Relaxed structures from a DFT study of interstitial P in SiC (F-43m)

They can include metastable forms and reference structures, such as a clean host or a free molecule. Learned potentials proposed many of the starting structures, and made any amorphous part.

A periodic cell (C36PSi36, charge -3), relaxed in r2SCAN:
73
Lattice="0 -4.3567 8.7134 8.7134 0 4.3567 -4.3567 8.7134 0" pbc="T T T"
C 1.091 1.117 1.101
C -1.091 3.262 1.115
Si -2.171 4.399 2.132
Si 0.015 6.566 2.14
Si 2.159 0.01 2.19
Si 0.004 2.202 2.192
C -1.079 5.481 3.226
C 3.292 5.475 3.241
C 1.078 -1.083 3.258
C -1.1 1.097 3.276
C 3.221 1.067 3.278
C 1.101 3.295 3.261
C 1.092 7.638 3.261
Si -2.182 2.265 4.297
Si 0.014 4.415 4.332
Si 4.402 4.368 4.3
Si -2.174 6.547 4.336
Si 2.202 6.563 4.342
Si -0.038 -0.006 4.381
Si 4.355 0.001 4.36
Si 6.544 2.12 4.424
Si 2.17 2.19 4.354
C 3.267 -1.091 5.434
C 1.065 1.094 5.438
C -1.066 3.344 5.41
C 3.275 3.28 5.408
C -3.222 5.424 5.413
C 1.114 5.476 5.422
C 5.471 5.473 5.392
C 3.283 7.641 5.446
C 5.444 1.043 5.491
Si 0.068 -2.238 6.532
Si 4.366 -2.167 6.521
Si 2.165 0.008 6.508
Si 4.355 2.196 6.515
Si 0.049 2.272 6.515
Si -2.149 4.396 6.512
Si 2.212 4.375 6.491
Si 4.374 6.544 6.507
Si 6.539 -0.011 6.557
C 1.132 -1.105 7.603
C 5.449 -1.096 7.635
C 3.238 1.102 7.582
C 1.151 3.34 7.596
C 5.448 3.335 7.551
C -3.262 3.372 7.611
C 3.284 5.439 7.559
C -1.067 5.461 7.622
C -0.843 1.396 7.832
Si 0.014 -4.325 8.723
Si 2.195 -2.162 8.713
Si 6.534 -2.235 8.663
Si -0.026 -0.034 8.665
Si 4.336 0.02 8.687
Si 2.175 2.209 8.7
Si -2.168 2.276 8.719
Si 0.015 4.359 8.707
Si 4.363 4.376 8.687
C 5.231 1.333 9.562
C 7.729 -1.322 9.673
C 5.432 -3.264 9.794
C 3.278 -1.077 9.806
C 1.108 1.095 9.79
C -1.089 3.339 9.836
C 3.231 3.336 9.78
Si 4.303 -2.23 10.883
Si 2.19 0.032 10.875
P 6.481 1.1 10.885
Si 4.331 2.275 10.868
Si 2.16 4.373 10.877
Si 6.823 -0.84 11.179
C 7.62 -3.298 11.984
C 5.318 -1.334 12.081

A periodic cell (C36PSi36, charge -1), relaxed in r2SCAN:
73
Lattice="0 -4.3567 8.7134 8.7134 0 4.3567 -4.3567 8.7134 0" pbc="T T T"
P 0.303 -0.342 0.921
C -1.079 3.264 1.088
C 1.152 1.179 1.422
Si -2.178 4.354 2.178
Si 0.008 6.541 2.175
Si 2.254 -0.008 2.308
Si -0.019 2.26 2.283
C 1.101 -1.099 3.35
C -1.105 1.114 3.29
C 3.33 1.099 3.342
C 1.117 3.327 3.306
C -1.078 5.451 3.262
C 3.275 5.461 3.27
C 1.104 7.634 3.278
Si 6.538 2.179 4.339
Si -0.003 0.033 4.361
Si 4.394 0.001 4.395
Si 2.19 2.195 4.371
Si 0.04 4.388 4.351
Si 4.353 4.361 4.362
Si -2.159 6.53 4.37
Si 2.196 6.556 4.374
C 1.093 1.101 5.441
C -1.027 3.264 5.375
C -3.276 5.445 5.396
C 3.282 -1.093 5.461
C 5.474 1.09 5.468
C 3.269 3.276 5.463
C 5.424 5.432 5.468
C 1.103 5.465 5.459
C 3.158 7.546 5.699
Si -0.01 -2.081 6.448
Si -2.098 4.35 6.424
Si 2.175 0.012 6.53
Si -0.011 2.176 6.53
Si 4.36 2.181 6.543
Si 4.357 -2.182 6.551
Si 6.474 0.02 6.633
Si 2.168 4.353 6.551
Si 4.367 6.459 6.654
C -3.15 3.123 7.285
C 1.056 -1.046 7.598
C -1.123 1.112 7.63
C 3.261 1.083 7.613
C 1.068 3.259 7.618
C 5.445 3.264 7.63
C -1.085 5.418 7.593
C 5.393 -1.103 7.652
Si -4.056 4.676 7.745
C 3.239 5.398 7.685
Si 2.043 -2.289 8.648
Si 6.504 -2.177 8.719
Si -0.018 0.026 8.699
Si 4.299 -0.047 8.71
Si -2.259 2.246 8.725
Si 2.155 2.164 8.691
Si 6.521 2.176 8.724
Si 4.346 4.331 8.718
Si -0.025 4.359 8.693
C 5.411 1.029 9.741
C 5.387 -3.265 9.768
C 3.203 -1.129 9.788
C 7.594 -1.031 9.75
C 1.08 1.091 9.8
C 3.236 3.244 9.783
C -1.085 3.288 9.82
Si 4.341 2.109 10.799
Si 2.111 4.36 10.825
Si 4.333 -2.173 10.889
Si 2.178 0.003 10.884
Si 6.511 0.022 10.887
C 7.477 -3.155 11.762
C 5.432 -1.079 11.979

A periodic cell (C36PSi36, charge +1), relaxed in r2SCAN:
73
Lattice="0 -4.3567 8.7134 8.7134 0 4.3567 -4.3567 8.7134 0" pbc="T T T"
C -1.109 3.268 1.107
P 1.136 1.11 1.25
Si 2.064 4.284 2.184
Si -2.208 4.357 2.188
Si 0.024 6.481 2.185
Si 2.335 -0.198 2.371
Si -0.174 2.298 2.398
C 1.072 -1.157 3.333
C -1.176 1.069 3.346
C 3.311 1.071 3.326
C -1.101 5.425 3.287
C 3.231 5.396 3.265
C 1.095 7.596 3.273
C 1.027 3.307 3.41
Si -0.029 -0.009 4.37
Si 4.4 -0.02 4.389
Si 2.163 2.193 4.371
Si 6.539 2.162 4.377
Si 4.34 4.332 4.358
Si -0.038 4.366 4.436
Si -2.193 6.481 4.393
Si 2.177 6.496 4.354
C 3.271 -1.109 5.437
C 1.062 1.115 5.399
C 5.462 1.073 5.465
C -1.137 3.24 5.472
C 3.267 3.251 5.455
C -3.292 5.396 5.452
C 1.097 5.434 5.457
C 5.425 5.43 5.451
C 3.261 7.611 5.453
Si 2.165 0.062 6.424
Si -0.047 -2.199 6.459
Si 6.532 -0.006 6.55
Si -0.025 2.159 6.538
Si 4.357 2.168 6.532
Si -2.221 4.304 6.523
Si 2.172 4.332 6.54
Si 0.045 6.529 6.497
Si 4.35 6.51 6.544
C 1.025 -1.003 7.396
C 5.441 -1.106 7.61
C -1.1 1.055 7.627
C 3.243 1.076 7.595
C -3.288 3.198 7.601
C 1.069 3.246 7.619
C 5.43 3.247 7.632
C -1.063 5.395 7.555
C 3.252 5.426 7.624
Si 2.334 -1.945 8.198
Si 6.513 -2.2 8.698
Si 0.025 -0.042 8.715
Si 4.341 -0.018 8.667
Si -2.189 2.135 8.719
Si 2.163 2.158 8.705
Si -0.005 4.327 8.723
Si 4.333 4.325 8.708
Si 6.466 2.15 8.762
C 5.445 -3.311 9.791
C 1.888 -1.68 9.833
C 3.352 -1.161 9.836
C 7.577 -1.11 9.779
C 5.39 1.032 9.813
C 1.092 1.07 9.788
C -1.064 3.201 9.813
C 3.257 3.23 9.796
Si 4.422 -2.242 10.927
Si 6.517 -0.029 10.898
Si 4.31 2.11 10.886
Si 2.163 4.315 10.867
C 7.597 -3.276 11.943
C 5.454 -1.117 12.004
Si 4.265 4.255 12.935

A periodic cell (C36PSi36, charge +1, atomic moments summing to 0.9 μB), relaxed in r2SCAN:
73
Lattice="0 -4.3567 8.7134 8.7134 0 4.3567 -4.3567 8.7134 0" pbc="T T T"
C -1.119 3.276 1.117
P 1.172 1.159 1.235
Si -2.219 4.358 2.202
Si 0.013 6.479 2.193
Si 2.158 4.402 2.291
Si 2.329 -0.2 2.399
Si -0.184 2.323 2.396
C 1.062 -1.156 3.342
C -1.162 1.065 3.327
C 1.068 3.306 3.345
C -1.106 5.421 3.288
C 3.272 5.469 3.323
C 1.084 7.597 3.28
C 3.305 1.059 3.358
Si -0.037 -0.014 4.375
Si 4.383 -0.031 4.404
Si 2.168 2.183 4.378
Si 6.534 2.158 4.399
Si 4.353 4.348 4.389
Si -0.023 4.362 4.407
Si -2.202 6.476 4.39
Si 2.189 6.538 4.375
C 3.247 -1.121 5.435
C 1.055 1.113 5.412
C -1.122 3.209 5.417
C -3.309 5.395 5.448
C 1.117 5.436 5.433
C 5.447 1.067 5.48
C 3.26 3.252 5.46
C 5.427 5.444 5.471
C 3.277 7.646 5.468
Si -0.104 -2.202 6.446
Si 2.151 0.05 6.461
Si -0.028 2.166 6.538
Si 4.337 2.159 6.549
Si -2.212 4.261 6.467
Si 2.167 4.335 6.544
Si 0.043 6.515 6.482
Si 6.518 -0.008 6.562
Si 4.342 6.52 6.556
C 0.918 -1.025 7.408
C -1.032 5.288 7.428
C 5.416 -1.12 7.617
C -1.11 1.075 7.632
C 3.227 1.068 7.622
C -3.277 3.216 7.598
C 1.065 3.247 7.629
C 5.416 3.243 7.634
C 3.237 5.43 7.628
Si 2.358 -1.98 7.865
Si 6.485 -2.197 8.697
Si 4.299 -0.054 8.716
Si -0.017 -0.023 8.712
Si 6.464 2.137 8.743
Si -2.196 2.151 8.727
Si 2.154 2.156 8.711
Si -0.03 4.334 8.713
Si 4.315 4.325 8.706
C 2.343 -2.01 9.568
C 5.394 -3.276 9.804
C 7.544 -1.104 9.764
C 1.097 1.038 9.809
C 5.389 1.044 9.816
C -1.076 3.213 9.823
C 3.234 3.242 9.803
C 3.321 -1.055 10.071
Si 6.507 -0.02 10.905
Si 4.322 2.142 10.886
Si 2.13 4.329 10.871
Si 4.412 -2.209 11.013
C 7.572 -3.276 11.947
C 5.478 -1.1 12.05
Si 4.276 4.279 12.925

A periodic cell (C36PSi36, charge +3), relaxed in r2SCAN:
73
Lattice="0 -4.3567 8.7134 8.7134 0 4.3567 -4.3567 8.7134 0" pbc="T T T"
P -3.923 8.28 0.543
C 1.114 1.096 1.134
C -1.083 3.26 1.095
Si 2.212 -0.028 2.239
Si -0.015 2.192 2.195
Si -2.169 4.338 2.196
Si 2.159 4.335 2.197
Si -0.005 6.53 2.215
C 1.088 -1.102 3.339
C -1.088 1.108 3.273
C 3.272 1.091 3.306
C 1.088 3.254 3.281
C -1.104 5.437 3.311
C 3.252 5.415 3.31
C 1.066 7.63 3.306
Si 0.001 0.043 4.365
Si 4.344 0.013 4.402
Si -2.172 2.176 4.374
Si 2.178 2.179 4.383
Si 6.526 2.191 4.375
Si 4.356 4.323 4.398
Si 0.024 4.356 4.366
Si 2.173 6.54 4.372
Si -2.159 6.559 4.394
C 3.262 -1.088 5.493
C 1.09 1.099 5.474
C 5.455 1.094 5.462
C -1.063 3.25 5.459
C 3.26 3.262 5.476
C -3.326 5.407 5.541
C 5.44 5.403 5.478
C 1.096 5.454 5.463
C 3.254 7.603 5.493
Si 4.379 -2.16 6.55
Si -0.055 -1.954 6.525
Si 4.354 2.178 6.547
Si -2.003 4.372 6.536
Si 2.179 4.358 6.547
Si 2.18 0.027 6.56
Si 6.532 0.03 6.556
Si 0.015 2.166 6.574
Si 4.395 6.516 6.579
C 1.081 -1.055 7.649
C 5.453 -1.077 7.628
C -3.274 3.271 7.61
C 5.454 3.256 7.644
C -1.078 5.464 7.645
C -1.107 1.111 7.663
C 3.273 1.109 7.664
C 1.098 3.281 7.657
C 3.26 5.45 7.652
Si 4.355 4.353 8.617
Si 2.167 -2.166 8.716
Si 6.523 -2.153 8.722
Si -0.011 0.024 8.749
Si 4.349 -0.015 8.72
Si 2.15 2.169 8.733
Si -0.009 4.359 8.727
Si -2.164 2.16 8.826
C 5.378 -3.224 9.773
C 3.245 -1.088 9.812
C 7.59 -1.009 9.772
C 1.09 1.1 9.845
C 5.448 1.079 9.811
C -1.055 3.271 9.835
C 3.293 3.322 9.911
Si 4.321 -2.158 10.914
Si 6.522 0.018 10.929
Si 4.329 1.999 10.906
Si 1.955 4.418 10.892
Si 4.302 4.408 11.105
C 7.532 -3.169 11.831
C 5.437 -1.089 11.992

A periodic cell (C36PSi36, charge +5), relaxed in r2SCAN:
73
Lattice="0 -4.3567 8.7134 8.7134 0 4.3567 -4.3567 8.7134 0" pbc="T T T"
P 0.003 0.005 0.204
C 1.059 1.063 1.121
C -1.078 3.262 1.104
Si 2.195 -0.02 2.237
Si -0.027 2.195 2.238
Si 2.152 4.327 2.204
Si -2.167 4.361 2.187
Si -0.022 6.517 2.204
C 1.082 -1.096 3.313
C -1.094 1.094 3.309
C 3.26 1.086 3.295
C 1.082 3.253 3.294
C -1.101 5.434 3.302
C 3.24 5.406 3.318
C 1.049 7.599 3.319
Si 0.009 0.023 4.388
Si 4.33 0.005 4.4
Si -2.173 2.179 4.388
Si 2.174 2.173 4.387
Si 6.493 2.217 4.427
Si 4.353 4.328 4.405
Si 0.02 4.362 4.37
Si 2.168 6.525 4.381
Si -2.145 6.564 4.36
C 3.258 -1.1 5.49
C 1.095 1.088 5.481
C 5.451 1.077 5.467
C -1.066 3.256 5.473
C 3.263 3.258 5.475
C -3.298 5.417 5.501
C 1.094 5.457 5.471
C 5.438 5.452 5.46
C 3.292 7.658 5.468
Si 4.348 2.168 6.544
Si 2.167 4.35 6.536
Si 4.387 -2.156 6.56
Si 0.026 -1.967 6.573
Si 2.198 0.026 6.561
Si 6.522 0.028 6.595
Si 0.026 2.166 6.568
Si -1.96 4.391 6.564
Si 4.385 6.538 6.567
C -1.097 1.106 7.648
C 5.465 3.249 7.618
C 3.246 5.474 7.613
C 5.461 -1.087 7.655
C 1.113 -1.048 7.681
C 3.286 1.098 7.664
C -3.338 3.34 7.675
C 1.1 3.279 7.661
C -1.052 5.477 7.678
Si 4.357 4.361 8.512
Si 2.186 -2.165 8.743
Si 6.535 -2.168 8.741
Si 4.349 -0.021 8.733
Si 2.151 2.15 8.706
Si -0.002 0.028 8.759
Si -2.143 2.147 8.778
Si 0.011 4.352 8.75
C 5.436 -3.247 9.833
C 3.256 -1.098 9.835
C 7.612 -1.073 9.83
C 1.097 1.104 9.843
C 5.457 1.074 9.829
C -1.097 3.275 9.825
C 3.296 3.303 9.861
Si 4.333 -2.169 10.932
Si 6.535 0.001 10.938
Si 4.322 1.965 10.923
Si 1.972 4.34 10.937
Si 4.361 4.355 10.879
C 7.695 -3.337 12.033
C 5.451 -1.101 12.005

A periodic cell (C36PSi36, charge -2, atomic moments summing to 0.4 μB), relaxed in r2SCAN:
73
Lattice="0 -4.3567 8.7134 8.7134 0 4.3567 -4.3567 8.7134 0" pbc="T T T"
C 1.091 1.119 1.099
C -1.095 3.261 1.116
Si -2.169 4.402 2.135
Si 0.009 6.563 2.145
Si 2.16 0.014 2.197
Si 0.004 2.201 2.194
C -1.078 5.48 3.229
C 3.287 5.475 3.236
C 1.08 -1.084 3.259
C -1.096 1.095 3.279
C 3.221 1.066 3.28
C 1.103 3.295 3.259
C 1.09 7.639 3.258
Si 2.175 2.191 4.35
Si -2.173 2.274 4.281
Si 0.016 4.413 4.325
Si 4.4 4.367 4.293
Si -2.17 6.545 4.334
Si 2.2 6.563 4.339
Si -0.034 -0.009 4.38
Si 4.353 0 4.358
Si 6.54 2.108 4.435
C 3.268 -1.089 5.437
C 1.072 1.095 5.443
C -1.061 3.337 5.407
C 3.277 3.281 5.407
C -3.214 5.415 5.412
C 1.111 5.478 5.422
C 5.47 5.476 5.392
C 3.282 7.641 5.446
C 5.442 1.038 5.498
Si 0.08 -2.251 6.53
Si 4.366 -2.166 6.527
Si 2.175 0.011 6.518
Si 4.356 2.197 6.517
Si 0.063 2.284 6.51
Si -2.142 4.389 6.516
Si 2.216 4.378 6.491
Si 4.373 6.544 6.511
Si 6.542 -0.012 6.564
C 5.447 3.337 7.547
C 1.134 -1.104 7.601
C 5.453 -1.096 7.643
C 3.249 1.108 7.594
C 1.152 3.344 7.596
C -3.266 3.363 7.612
C 3.286 5.439 7.557
C -1.069 5.461 7.62
C -0.875 1.427 7.799
Si -0.056 -0.038 8.634
Si 0.009 -4.323 8.722
Si 2.198 -2.161 8.711
Si 6.538 -2.242 8.66
Si 4.342 0.025 8.69
Si 2.171 2.208 8.695
Si -2.174 2.29 8.731
Si 0.01 4.366 8.702
Si 4.36 4.378 8.68
C 5.253 1.357 9.583
C 7.734 -1.331 9.674
C 5.429 -3.263 9.793
C 3.282 -1.073 9.808
C 1.089 1.095 9.774
C -1.089 3.343 9.839
C 3.224 3.341 9.777
Si 4.301 -2.235 10.889
Si 2.183 0.033 10.87
P 6.467 1.064 10.886
Si 4.312 2.286 10.874
Si 2.159 4.378 10.88
Si 6.843 -0.868 11.197
C 7.622 -3.296 11.983
C 5.321 -1.342 12.084

A periodic cell (C36PSi36, atomic moments summing to 0.4 μB), relaxed in r2SCAN:
73
Lattice="0 -4.3567 8.7134 8.7134 0 4.3567 -4.3567 8.7134 0" pbc="T T T"
C -1.104 3.263 1.118
P 1.195 1.175 1.214
Si -2.206 4.349 2.194
Si 2.14 4.318 2.219
Si 0.027 6.476 2.186
Si 2.331 -0.195 2.372
Si -0.163 2.299 2.396
C 1.065 -1.152 3.332
C -1.172 1.067 3.34
C 3.31 1.058 3.345
C -1.099 5.418 3.283
C 3.248 5.448 3.31
C 1.09 7.594 3.279
C 1.059 3.301 3.375
Si -0.037 -0.014 4.373
Si 4.387 -0.034 4.393
Si 2.167 2.183 4.374
Si 6.545 2.156 4.397
Si 4.347 4.343 4.372
Si -0.02 4.362 4.416
Si -2.195 6.48 4.383
Si 2.187 6.525 4.372
C 3.257 -1.119 5.423
C 1.06 1.111 5.407
C -1.124 3.227 5.44
C -3.302 5.39 5.438
C 5.451 1.064 5.474
C 3.265 3.248 5.458
C 1.102 5.442 5.45
C 5.431 5.435 5.465
C 3.27 7.637 5.468
Si -0.1 -2.209 6.426
Si 2.155 0.033 6.448
Si -0.026 2.16 6.54
Si 4.341 2.154 6.546
Si -2.212 4.282 6.497
Si 2.166 4.333 6.538
Si 0.018 6.524 6.503
Si 4.345 6.517 6.549
Si 6.52 -0.01 6.564
C 0.911 -1.024 7.342
C -1.064 5.339 7.503
C 5.42 -1.119 7.611
C -1.099 1.061 7.634
C 3.23 1.061 7.618
C -3.278 3.208 7.601
C 1.067 3.248 7.623
C 5.423 3.238 7.63
C 3.243 5.423 7.623
Si 2.308 -1.939 7.993
Si 6.484 -2.204 8.689
Si 0.028 -0.056 8.715
Si 4.313 -0.061 8.717
Si -2.186 2.141 8.722
Si 2.159 2.155 8.709
Si -0.026 4.33 8.717
Si 4.325 4.318 8.703
Si 6.468 2.143 8.756
C 2.06 -1.697 9.666
C 5.415 -3.3 9.802
C 7.538 -1.114 9.752
C 5.394 1.043 9.82
C 1.103 1.057 9.799
C -1.064 3.2 9.82
C 3.248 3.234 9.799
C 3.396 -1.071 10.052
Si 6.514 -0.026 10.904
Si 4.314 2.126 10.895
Si 2.146 4.314 10.871
Si 4.428 -2.22 10.994
C 7.582 -3.285 11.943
C 5.487 -1.11 12.046
Si 4.284 4.273 12.937

A periodic cell (C36PSi36, charge +2, atomic moments summing to 0.5 μB), relaxed in r2SCAN:
73
Lattice="0 -4.3567 8.7134 8.7134 0 4.3567 -4.3567 8.7134 0" pbc="T T T"
C -1.121 3.28 1.119
P 1.223 1.209 1.216
Si -2.224 4.363 2.204
Si 0.013 6.476 2.195
Si 2.167 4.406 2.294
Si 2.335 -0.187 2.371
Si -0.173 2.326 2.376
C 1.074 -1.138 3.331
C -1.147 1.069 3.313
C 1.076 3.3 3.341
C -1.105 5.421 3.294
C 3.272 5.472 3.333
C 1.076 7.597 3.288
C 3.304 1.059 3.354
Si -0.032 -0.008 4.369
Si 4.384 -0.026 4.413
Si 2.171 2.18 4.384
Si 6.533 2.163 4.402
Si 4.355 4.348 4.396
Si -0.012 4.363 4.403
Si -2.201 6.481 4.391
Si 2.188 6.54 4.379
C 1.06 1.104 5.422
C -1.104 3.204 5.407
C 1.116 5.437 5.442
C 3.245 -1.124 5.462
C 5.448 1.07 5.482
C 3.262 3.248 5.468
C -3.309 5.398 5.453
C 5.426 5.448 5.473
C 3.284 7.658 5.472
Si -0.141 -2.202 6.418
Si -2.208 4.231 6.442
Si 2.151 0.045 6.465
Si -0.021 2.162 6.54
Si 2.171 4.334 6.548
Si 0.041 6.514 6.482
Si 6.516 -0.002 6.561
Si 4.337 2.151 6.554
Si 4.348 6.526 6.557
C 0.903 -1.032 7.394
C -1.04 5.282 7.424
C 5.392 -1.116 7.624
C 3.229 1.037 7.639
C -1.106 1.077 7.634
C -3.273 3.218 7.599
C 1.071 3.244 7.631
C 5.416 3.243 7.638
C 3.237 5.437 7.629
Si 2.107 -2.227 7.88
Si 6.474 -2.197 8.694
Si -0.023 -0.017 8.722
Si -2.195 2.147 8.729
Si 2.154 2.146 8.72
Si 6.482 2.142 8.735
Si -0.02 4.325 8.719
Si 4.31 4.324 8.706
Si 4.343 -0.017 8.755
C 2.383 -1.901 9.518
C 7.532 -1.095 9.746
C 5.393 -3.278 9.804
C 1.098 1.033 9.816
C 5.415 1.068 9.824
C -1.071 3.209 9.818
C 3.233 3.24 9.807
C 3.367 -1.018 10.067
Si 6.512 -0.015 10.908
Si 4.322 2.141 10.892
Si 2.123 4.324 10.873
Si 4.424 -2.206 11.015
C 7.565 -3.276 11.945
C 5.482 -1.095 12.053
Si 4.271 4.278 12.912

A periodic cell (C36PSi36, charge +4, atomic moments summing to 0.2 μB), relaxed in r2SCAN:
73
Lattice="0 -4.3567 8.7134 8.7134 0 4.3567 -4.3567 8.7134 0" pbc="T T T"
P 0.007 0.002 0.23
C 1.071 1.073 1.128
C -1.079 3.261 1.103
Si 2.196 -0.014 2.23
Si -0.024 2.198 2.233
Si 2.155 4.333 2.205
Si -2.166 4.359 2.184
Si -0.02 6.519 2.204
C 1.085 -1.094 3.307
C -1.096 1.098 3.304
C 3.261 1.087 3.3
C 1.083 3.258 3.297
C -1.104 5.436 3.301
C 3.246 5.405 3.324
C 1.056 7.601 3.32
Si 0.008 0.024 4.383
Si 4.334 0.002 4.403
Si -2.176 2.18 4.393
Si 2.174 2.176 4.39
Si 6.504 2.208 4.422
Si 4.358 4.328 4.409
Si 0.015 4.364 4.374
Si 2.17 6.523 4.388
Si -2.148 6.566 4.366
C 3.259 -1.098 5.493
C 1.093 1.087 5.479
C 5.453 1.077 5.465
C -1.069 3.255 5.472
C 3.265 3.257 5.477
C -3.286 5.425 5.498
C 5.442 5.449 5.463
C 1.092 5.454 5.474
C 3.285 7.647 5.477
Si 0.033 -1.969 6.55
Si 4.35 2.167 6.543
Si 2.169 4.351 6.537
Si 4.383 -2.159 6.56
Si 2.193 0.024 6.561
Si 6.521 0.025 6.591
Si 0.022 2.167 6.565
Si -1.976 4.393 6.556
Si 4.383 6.537 6.561
C -1.099 1.106 7.648
C 5.464 3.25 7.619
C 3.25 5.47 7.616
C 1.108 -1.05 7.679
C 5.459 -1.089 7.655
C 3.282 1.098 7.662
C -3.345 3.344 7.684
C 1.1 3.278 7.659
C -1.058 5.474 7.678
Si 4.359 4.361 8.528
Si 2.186 -2.163 8.747
Si 6.537 -2.17 8.744
Si 4.349 -0.018 8.736
Si 2.151 2.152 8.715
Si -0.003 0.028 8.761
Si -2.148 2.152 8.781
Si 0.009 4.351 8.752
C 5.432 -3.245 9.83
C 3.256 -1.095 9.837
C 7.611 -1.066 9.822
C 1.094 1.102 9.845
C 5.458 1.072 9.828
C -1.096 3.274 9.827
C 3.286 3.288 9.86
Si 4.333 -2.169 10.93
Si 6.535 0.002 10.932
Si 4.318 1.973 10.914
Si 1.977 4.33 10.915
Si 4.353 4.361 10.868
C 7.703 -3.341 12.035
C 5.455 -1.104 12.005

A periodic cell (C36PSi36, charge +1), relaxed in r2SCAN:
73
Lattice="0 -4.3567 8.7134 8.7134 0 4.3567 -4.3567 8.7134 0" pbc="T T T"
C 0.976 1.144 0.979
C -1.106 3.312 1.061
Si 1.997 0.011 1.978
Si -0.022 2.228 2.149
Si -0.072 6.511 2.12
Si -2.197 4.378 2.157
C 3.09 1.265 2.95
C 1.038 -1.064 3.223
C 1.075 3.304 3.232
C 3.242 5.47 3.248
C 1.101 7.641 3.217
C -1.028 1.146 3.32
C -1.099 5.447 3.252
P 3.721 -0.245 3.435
Si 2.16 2.22 4.309
Si 6.539 2.221 4.326
Si -0.013 4.365 4.34
Si 4.346 4.369 4.323
Si -2.167 6.577 4.314
Si 0.021 0.019 4.36
Si -2.18 2.216 4.361
Si 2.176 6.529 4.387
Si 4.843 -0.317 5.088
C 1.134 1.093 5.418
C -1.09 3.289 5.44
C 3.283 3.257 5.404
C -3.267 5.479 5.425
C 5.43 5.457 5.41
C 3.271 7.648 5.435
C 1.084 5.425 5.45
C 3.247 -1.219 5.641
C 5.602 1.201 5.594
Si -0.004 -2.151 6.506
Si 0.005 2.189 6.507
Si 2.186 4.338 6.515
Si -2.192 4.373 6.518
Si 4.344 6.531 6.509
Si 2.177 0.028 6.56
Si 6.669 0.041 6.638
Si 4.365 2.232 6.551
Si 0.013 6.441 6.63
C 1.07 -1.06 7.599
C 5.468 -1.069 7.623
C -1.099 1.097 7.577
C 3.275 1.129 7.601
C -3.303 3.284 7.584
C 1.087 3.269 7.598
C 5.444 3.307 7.627
C 3.263 5.445 7.595
C -1.112 5.41 7.663
Si -2.213 2.176 8.643
Si 6.553 -2.174 8.692
Si 2.154 -2.147 8.675
Si -0.019 0.027 8.683
Si 4.356 0.045 8.68
Si 2.17 2.204 8.692
Si -0.014 4.337 8.69
Si 4.359 4.388 8.705
C 3.243 -1.02 9.726
C -1.139 3.258 9.718
C 5.428 -3.255 9.759
C 7.623 -1.073 9.777
C 1.069 1.116 9.767
C 5.436 1.113 9.783
C 3.247 3.292 9.781
Si 4.355 -2.085 10.765
Si 2.185 4.414 10.839
Si 2.158 0.037 10.858
Si 6.528 0.013 10.855
Si 4.332 2.199 10.865
C 7.588 -3.236 11.936
C 5.423 -1.083 11.942
Si 4.302 4.377 12.998

A periodic cell (C36PSi36, charge +1), relaxed in r2SCAN:
73
Lattice="0 -4.3567 8.7134 8.7134 0 4.3567 -4.3567 8.7134 0" pbc="T T T"
C 1.111 1.101 1.072
C -1.095 3.276 1.114
Si -2.181 4.42 2.147
Si 2.181 0.008 2.169
Si 0.035 2.204 2.157
Si 0.003 6.553 2.166
C -1.092 1.131 3.197
C -1.094 5.482 3.247
C 1.081 -1.069 3.255
C 3.258 1.085 3.262
C 1.106 3.295 3.253
C 3.292 5.465 3.252
C 1.084 7.636 3.261
Si -2.165 2.355 4.19
Si 0.033 0.074 4.309
Si 2.191 2.206 4.339
Si 0.018 4.412 4.322
Si 2.188 6.559 4.346
Si 4.341 -0.007 4.354
Si 4.336 4.379 4.378
Si -2.19 6.556 4.35
Si 6.519 2.056 4.491
C 3.259 -1.085 5.436
C 1.119 1.113 5.426
C 3.245 3.293 5.448
C -1.09 3.351 5.397
C -3.287 5.476 5.446
C 1.101 5.474 5.43
C 5.438 5.484 5.42
C 3.27 7.637 5.445
C 5.402 1.039 5.509
Si 4.353 -2.168 6.519
Si 2.191 0.017 6.517
Si 6.529 -0.014 6.543
Si 0.019 2.227 6.466
Si 4.328 2.206 6.529
Si -2.175 4.397 6.517
Si 2.166 4.383 6.53
Si 4.347 6.559 6.534
Si 0.025 -2.172 6.598
C 5.407 3.366 7.546
C 1.15 -1.077 7.632
C 5.434 -1.082 7.63
C 3.245 1.116 7.609
C -3.256 3.285 7.595
C 1.079 3.286 7.609
C -1.078 5.457 7.613
C 3.251 5.48 7.621
C -1.039 1.129 7.669
Si 2.218 -2.171 8.713
Si 6.488 -2.184 8.698
Si 0.059 -0.024 8.74
Si 4.319 0.01 8.665
Si -2.202 2.221 8.713
Si 2.167 2.199 8.701
Si -4.343 4.353 8.717
Si -0.003 4.368 8.698
Si 4.336 4.403 8.705
C 5.352 1.256 9.622
C 5.437 -3.259 9.808
C 3.294 -1.068 9.81
C 7.634 -1.089 9.767
C 1.106 1.105 9.809
C -1.085 3.278 9.783
C 3.251 3.298 9.781
P 6.905 0.717 10.125
Si 4.342 -2.192 10.898
Si 2.203 0.022 10.89
Si 4.331 2.237 10.88
Si 2.17 4.361 10.891
Si 6.941 -0.667 11.62
C 7.617 -3.299 12.002
C 5.345 -1.22 12.131
